Computed properties of Cd5HgBe2Se8 (Cm)

Cd5HgBe2Se8 was derived from Hg3ZnTe4 (R3m; itself made from HgTe by substitution) by replacing Zn by Be, then replacing Te by Se, then replacing 83.3% of the Hg by Cd in an ordered pattern.

Structure relaxed by r2SCAN in the program VASP. Also run on that structure: the hybrid HSE06 (VASP).

Computing times, on virtual CPUs of a shared AMD EPYC server
Method | k-points | One run
r2SCAN (VASP) | 6×4×6 | not given
r2SCAN (GPAW) | 6×4×6 | 31 min on 8 CPUs
HSE06 (VASP) | 3×2×3 | not given
SCAN0 (VASP) | 3×2×3 | not given
One run is the wall time to compute the 16-atom cell from scratch, at fixed geometry with those k-points, plus any analysis of its bands, orbitals and charges, which differs between methods.

A machine-learned potential finds that this structure, once disturbed, distorts and gains at least 24 meV per atom. Spin-orbit coupling is left out of the properties listed below, though the crystal holds Hg.

The crystal is monoclinic (Cm). Its primitive cell in extended XYZ format, in Å:
16
Lattice="2.0812 -3.6048 0 6.234 3.5992 0.002 0.0049 -2.4004 13.8827" pbc="T T T"
Be 2.084 -3.603 10.369
Be 4.165 0.001 10.365
Se 6.236 1.197 10.986
Se 4.165 -2.402 10.979
Se 2.084 -3.603 8.177
Se 4.163 0 8.174
Se 6.238 -1.205 4.51
Se 2.074 -1.206 4.515
Se 6.24 1.2 0.83
Se 4.158 -2.406 0.768
Cd 6.221 1.189 13.624
Cd 4.182 -2.392 13.618
Cd 6.239 -1.204 7.129
Cd 2.084 -1.2 7.135
Cd 6.232 1.195 3.456
Hg 4.153 -2.409 3.383

At 0 K, the machine-learned potential MACE-MPA-0 finds no imaginary vibration in a supercell of 32 atoms.

Band gap (eV): r2SCAN gives 0.95, HSE06 gives 1.46
Volume per atom (Å³): r2SCAN gives 26.00
Harmonic-mean electron mass (m_e): r2SCAN gives 0.109
Harmonic-mean hole mass (m_e): r2SCAN gives 0.26

In r2SCAN the gap is direct in this ordered cell; the valence edge is mainly Se p; the conduction edge is mainly Se s and Cd s. SCAN0 typically makes a semiconductor's gap 0.7 eV too wide. The hybrid SCAN0 in the program VASP disagrees on the band gap, giving 2.21 eV. Local-orbital PBEsol+D3(BJ) in the program GPAW disagrees on the band gap, giving 0.42 eV.